Relaxed structures: Zn2Cr3O8

In Zn2Cr3O8, one Zn atom in 4 was replaced by Al or Ga. All runs used one cell of 26 atoms, in which the atoms and the lattice relaxed.

Al substituting for Zn in Zn2Cr3O8 (C2/m), 1 in 4, spin-polarized, relaxed in r2SCAN:
26
Lattice="0 -5.8112 0 -4.9939 2.9056 0.0168 -1.5005 2.9056 -9.2811" pbc="T T T"
Cr -1.5 -2.906 -9.261
Zn -4.876 2.906 -8.628
O -5.925 1.361 -8.126
O -5.925 4.45 -8.126
O -3.133 0 -7.955
O -3.051 2.906 -8.04
Cr -2.368 -1.38 -6.943
Cr -2.368 1.38 -6.943
O -1.633 0 -5.959
O -1.579 -2.906 -5.768
O -3.907 -1.478 -5.763
O -3.907 1.478 -5.763
Al -4.811 0 -5.248
Cr -3.21 -2.906 -4.582
Zn -1.633 0 -3.976
O -2.639 -1.567 -3.467
O -4.844 0 -3.454
O -2.639 1.567 -3.467
O -4.77 2.906 -3.437
Cr -4.138 -1.4 -2.297
Cr -4.138 1.4 -2.297
O -3.393 0 -1.341
O -0.61 -4.464 -1.219
O -3.462 -2.906 -1.167
O -0.61 -1.347 -1.219
Zn -1.609 -2.906 -0.637

Al substituting for Zn in Zn2Cr3O8 (C2/m), 1 in 4, spin-polarized, relaxed in PBEsol:
26
Lattice="0 -5.7953 0 -4.9912 2.8976 0.0133 -1.5061 2.8976 -9.2084" pbc="T T T"
Zn -4.902 2.898 -8.541
O -5.921 1.338 -8.035
O -3.061 2.898 -7.983
O -5.921 4.457 -8.035
O -3.11 0 -7.882
Cr -2.365 -1.378 -6.895
Cr -2.365 1.378 -6.895
O -1.638 0 -5.912
O -1.588 -2.898 -5.724
O -3.906 -1.477 -5.734
O -3.906 1.477 -5.734
Al -4.809 0 -5.228
Cr -3.219 -2.898 -4.568
Zn -1.636 0 -3.929
O -2.643 -1.565 -3.425
O -4.835 0 -3.418
O -2.643 1.565 -3.425
O -4.769 2.898 -3.425
Cr -4.12 -1.389 -2.291
Cr -4.12 1.389 -2.291
O -3.402 0 -1.317
O -0.618 -4.456 -1.208
O -3.469 -2.898 -1.171
O -0.618 -1.339 -1.208
Zn -1.605 -2.898 -0.651
Cr -0.026 0 -0.011

Ga substituting for Zn in Zn2Cr3O8 (C2/m), 1 in 4, spin-polarized, relaxed in r2SCAN:
26
Lattice="0 -5.8225 0 -5.0248 2.9113 0.0203 -1.5034 2.9113 -9.2954" pbc="T T T"
Cr -6.513 0 -9.25
Zn -4.891 2.911 -8.626
O -5.949 1.366 -8.127
O -3.05 2.911 -8.072
O -5.949 4.456 -8.127
O -3.137 0 -7.974
Cr -2.375 -1.383 -6.966
Cr -2.375 1.383 -6.966
O -1.662 0 -5.965
O -1.634 -2.911 -5.793
O -3.917 -1.532 -5.809
O -3.917 1.532 -5.809
Ga -4.832 0 -5.257
Cr -3.231 -2.911 -4.583
Zn -1.634 0 -3.977
O -2.674 -1.557 -3.482
O -2.674 1.557 -3.482
O -4.911 0 -3.391
O -4.798 2.911 -3.434
Cr -4.16 -1.403 -2.284
Cr -4.16 1.403 -2.284
O -3.41 0 -1.332
O -0.598 -4.474 -1.208
O -3.472 -2.911 -1.161
O -0.598 -1.348 -1.208
Zn -1.611 -2.911 -0.646

Ga substituting for Zn in Zn2Cr3O8 (C2/m), 1 in 4, spin-polarized, relaxed in PBEsol:
26
Lattice="0 -5.8073 0 -5.0176 2.9036 0.0147 -1.5113 2.9036 -9.2326" pbc="T T T"
Zn -4.913 2.904 -8.556
O -5.941 1.343 -8.05
O -5.941 4.464 -8.05
O -3.059 2.904 -8.025
O -3.117 0 -7.91
Cr -2.369 -1.381 -6.929
Cr -2.369 1.381 -6.929
O -1.668 0 -5.927
O -1.643 -2.904 -5.759
O -3.913 -1.532 -5.786
O -3.913 1.532 -5.786
Ga -4.827 0 -5.24
Cr -3.242 -2.904 -4.571
Zn -1.641 0 -3.938
O -2.677 -1.555 -3.442
O -4.896 0 -3.357
O -2.677 1.555 -3.442
O -4.798 2.904 -3.426
Cr -4.14 -1.395 -2.281
Cr -4.14 1.395 -2.281
O -3.419 0 -1.313
O -0.608 -4.468 -1.197
O -3.475 -2.904 -1.166
O -0.608 -1.339 -1.197
Zn -1.605 -2.904 -0.658
Cr -0.011 0 -0.005
